Hexagonal LuCo5 from first principles

This crystal was derived from LuNi5 (P6/mmm) by replacing Ni by Co.

Method
We optimised the atoms and lattice with plane-wave r2SCAN in VASP, keeping the symmetry. We then ran WC (GPAW) on the result. For comparison we relaxed it with PBEsol (VASP) and the machine-learned potential PET-OMat-S.

Computing times, on virtual CPUs of a shared Intel Xeon server
Method | k-points | One run
r2SCAN (VASP) | 10×10×10 | not given
PBEsol (VASP) | 10×10×10 | not given
WC (GPAW) | 10×10×10 | 2.8 min on 6 CPUs
PET-OMat-S | n/a | under 1 s on 1 CPU
One run is the wall time to compute the 6-atom cell from scratch, at fixed geometry with those k-points, plus any analysis of its bands, orbitals and charges, which differs between methods.

r2SCAN tends to overstate a metal's moments. The density of states is a broadened average over interpolated bands, and can be 20% or more from the value at the Fermi level itself. The spins were started parallel, and another order may lie lower.

Properties
Property | r2SCAN | PBEsol | PET-OMat-S | WC
Formation energy (eV/atom) | −0.125 | −0.104 | −0.130 | n/a
Spin moment per atom (μB) | 1.32 | 1.15 | n/a | 1.18
Volume per atom (Å³) | 13.39 | 12.83 | 13.36 | n/a
Bulk modulus (GPa) | n/a | n/a | 129 | n/a
Density of states at E_F (states/eV per atom) | 1.20 | 1.55 | n/a | 1.58

It has no band gap in r2SCAN, and the states at the Fermi level are mainly Co d.

Stability
At 0 K, PET-OMat-S finds it unstable, with imaginary vibration in a supercell of 48 atoms (down to 45i cm⁻¹).

Structure
{"space_group": "P6/mmm (No. 191)", "abc_angstrom": [4.866, 4.866, 3.917], "angles": [90, 90, 120], "sites": [["Co", "3g", 0, 0.5, 0.5], ["Co", "2c", 0.3333, 0.6667, 0], ["Lu", "1a", 0, 0, 0]]}